Computed properties of Ba3SrAu6 (Amm2)

Ba3SrAu6 was built from Ba2Au3 (Cmcm) by replacing 25% of the Ba by Sr in an ordered pattern.

How was it computed?
We optimised the atoms and lattice with plane-wave r2SCAN in VASP, keeping the symmetry. For comparison we relaxed it with PBEsol (VASP) and the machine-learned potential PET-OMAD-S.

Computing times, on virtual CPUs of a shared Intel Xeon server
Method | k-points | One run
r2SCAN (VASP) | 8×7×8 | 3.2 min on 16 CPUs
PBEsol (VASP) | 8×7×8 | 3.1 min on 8 CPUs
PET-OMAD-S | n/a | under 1 s on 1 CPU
One run is the wall time to compute the 10-atom cell from scratch, at fixed geometry with those k-points, plus any analysis of its bands, orbitals and charges, which differs between methods.

The density of states is a broadened average over interpolated bands, and can be 20% or more from the value at the Fermi level itself.

Where are the atoms?
{"space_group": "Amm2 (No. 38)", "abc_angstrom": [4.725, 4.261, 29.834], "angles": [90, 90, 90], "sites": [["Sr", "2a", 0, 0, 0.9313], ["Ba", "2b", 0.5, 0, 0.0681], ["Ba", "2a", 0, 0, 0.2017], ["Ba", "2b", 0.5, 0, 0.8], ["Au", "2a", 0, 0, 0.6158], ["Au", "2b", 0.5, 0, 0.3839], ["Au", "2a", 0, 0, 0.5222], ["Au", "2b", 0.5, 0, 0.4748], ["Au", "2a", 0, 0, 0.3256], ["Au", "2b", 0.5, 0, 0.6765]]}

What is known of its stability?
At 0 K, PET-OMAD-S finds no imaginary vibration in a supercell of 80 atoms. Its r2SCAN energy of mixing from Ba2Au3 and Sr2Au3 in the Cmcm structure is +19 meV/atom.

What does the calculation predict?
Method | Formation energy (eV/atom) | Volume per atom (Å³) | Bulk modulus (GPa) | Density of states within 0.4 eV of E_F (states/eV per atom)
r2SCAN | −0.794 | 30.03 | n/a | 0.46
PBEsol | −0.666 | 28.63 | n/a | 0.48
PET-OMAD-S | −0.637 | 28.72 | 39 | n/a

It has no band gap in r2SCAN.